Relaxed structures: Ru

Biaxial strain was applied to pure Ru in the (0001) plane. Positive strain is tensile. The atoms and the rest of the lattice relaxed, so that the only stress is the imposed one.

Ru (P63/mmc), +2% biaxial strain in the (0001) plane, relaxed in PBEsol (VASP):
{"group": "P6_3/mmc", "cell": {"a": 2.745, "c": 4.198}, "sites": [["Ru", "2c", "1/3", "2/3", 0.25]]}

Ru (P63/mmc), +2% biaxial strain in the (0001) plane, other dimensions held, relaxed in PBEsol (VASP):
{"group": "P6_3/mmc", "cell": {"a": 2.745, "c": 4.245}, "sites": [["Ru", "2c", "1/3", "2/3", 0.25]]}
